Relaxed structures: InGaSSe

In a sheet of InGaSSe, every In atom was replaced by Li, Ag or Tl. Each began in the structure of InGaSSe, and the atoms and the in-plane lattice relaxed within its symmetry.

A sheet of LiGaSSe, held on the lattice of InGaSSe, relaxed in PBE (GPAW):
4
Lattice="3.8461 0 0 -1.9231 3.3308 0 0 0 18.0269" pbc="T T F"
S 0 2.221 6.776
Ga 0 0 7.952
Se 0 2.221 9.998
Li 0 0 10.934
